Relaxed structures: Cs2NF

Films of Cs2NF with (100) faces were cut to different thicknesses. Each has the bulk's composition, and bare surfaces. Indices refer to the conventional cell of the ordered crystal (Imm2). The in-plane lattice was held at the bulk's, and all atoms relaxed.

The (100) surface of Cs2NF (Imm2), 3.7 Å film, relaxed in PBEsol:
8
Lattice="7.4787 0 0 0 7.3303 0 0 0 14.8507" pbc="T T F"
F 0 5.498 6.707
Cs 1.869 0 7.43
Cs 5.609 0 7.43
N 0 1.833 7.439
Cs 1.87 3.665 7.421
Cs 5.609 3.665 7.421
N 3.739 5.498 7.412
F 3.739 1.833 8.144

The (100) surface of Cs2NF (Imm2), 5.6 Å film, relaxed in PBEsol:
12
Lattice="7.4787 0 0 0 7.3303 0 0 0 16.7014" pbc="T T F"
Cs 1.705 3.559 6.439
Cs 5.774 3.559 6.439
F 3.739 1.79 6.586
N 3.739 5.174 7.779
Cs 1.884 0.318 8.351
Cs 5.595 0.318 8.351
N 0 2.362 8.351
F 0 5.488 8.351
N 3.739 5.174 8.923
F 3.739 1.79 10.115
Cs 1.705 3.559 10.262
Cs 5.774 3.559 10.262

The (100) surface of Cs2NF (Imm2), 7.4 Å film, relaxed in PBEsol:
16
Lattice="7.4787 0 0 0 7.3303 0 0 0 18.5522" pbc="T T F"
N 3.739 4.951 6.635
F 0 5.62 6.716
Cs 1.87 3.615 6.755
Cs 5.609 3.615 6.755
N 0 2.322 7.196
Cs 1.839 7.206 7.994
Cs 5.64 7.206 7.994
F 3.739 2.118 8.461
F 0 5.784 10.092
Cs 1.9 3.54 10.559
Cs 5.578 3.54 10.559
N 3.739 5.987 11.356
F 3.739 1.954 11.837
Cs 1.87 7.28 11.797
Cs 5.609 7.28 11.797
N 0 1.286 11.917
